Relaxed structures: Fe3Co4Ni5

In Fe3Co4Ni5, one Co atom in 8 (next to 3 Co, 4 Fe and 5 Ni) was replaced by Cu or Ru. All runs used one cell of 24 atoms, in which the atoms and the lattice relaxed.

Fe3Co4Ni5 (Pm), spin-polarized, relaxed in PBEsol:
{"group": "Pm", "cell": {"a": 4.913, "b": 3.508, "c": 7.759, "beta": 108.42}, "sites": [["Co", "1a", 0.1664, 0, 0.6692], ["Co", "1a", 0.4972, 0, 0.3308], ["Co", "1b", 0.0005, 0.5, 0.8334], ["Co", "1b", 0.167, 0.5, 0.1665], ["Fe", "1a", 0.0014, 0, 0.3336], ["Fe", "1a", 0.3319, 0, 0], ["Fe", "1a", 0.6678, 0, 0.6664], ["Ni", "1a", 0.8323, 0, 0], ["Ni", "1b", 0.3333, 0.5, 0.5012], ["Ni", "1b", 0.5017, 0.5, 0.8333], ["Ni", "1b", 0.6684, 0.5, 0.1667], ["Ni", "1b", 0.8321, 0.5, 0.4988]]}

Cu substituting for Co (next to 3 Co, 4 Fe and 5 Ni) in Fe3Co4Ni5 (Pm), 1 in 8, spin-polarized, relaxed in PBEsol:
24
Lattice="-3.521 -0.0186 -4.9134 3.521 -0.0186 -4.9134 0 -7.3736 -2.4846" pbc="T T T"
Co -0.009 -4.949 -9.023
Fe -0.001 -2.491 -9.031
Ni 0.003 -0.036 -9.006
Co -1.761 -6.162 -7.799
Cu 1.761 -6.167 -7.794
Ni -1.761 -3.694 -7.793
Ni 1.761 -3.708 -7.79
Fe -3.498 -4.915 -6.561
Fe -0.023 -4.915 -6.561
Co -0.003 -2.464 -6.56
Fe -0.02 -0.045 -6.55
Ni -1.761 -6.162 -5.343
Ni 1.761 -6.156 -5.339
Ni -1.761 -3.713 -5.33
Ni 1.761 -3.716 -5.333
Co -1.761 -1.252 -5.335
Co 1.761 -1.256 -5.331
Co 0.009 -4.931 -4.109
Fe 0.001 -2.472 -4.118
Ni -0.003 -0.018 -4.093
Ni -1.761 -1.245 -2.884
Ni 1.761 -1.228 -2.889
Co 0.003 -2.445 -1.646
Fe 0.02 -0.026 -1.637

Ru substituting for Co (next to 3 Co, 4 Fe and 5 Ni) in Fe3Co4Ni5 (Pm), 1 in 8, spin-polarized, relaxed in PBEsol:
24
Lattice="-3.523 0.0015 -4.9328 3.523 0.0015 -4.9328 0 -7.3925 -2.4642" pbc="T T T"
Fe -0.001 -2.465 -9.051
Co -0.018 -4.932 -9.045
Ni 0.017 -0.012 -9.027
Co -1.761 -6.158 -7.811
Ru 1.761 -6.16 -7.814
Ni -1.761 -3.681 -7.808
Ni 1.761 -3.656 -7.807
Fe -3.5 -4.905 -6.569
Fe -0.023 -4.905 -6.569
Co -0.004 -2.445 -6.569
Fe -0.025 -0.018 -6.579
Ni -1.761 -6.156 -5.372
Ni 1.761 -6.16 -5.329
Ni -1.761 -3.697 -5.337
Ni 1.761 -3.705 -5.347
Co 1.761 -1.257 -5.342
Co -1.761 -1.234 -5.345
Co 0.018 -4.934 -4.112
Fe 0.001 -2.467 -4.118
Ni -0.017 -0.013 -4.094
Ni -1.761 -1.23 -2.877
Ni 1.761 -1.238 -2.889
Co 0.004 -2.446 -1.636
Fe 0.025 -0.019 -1.646
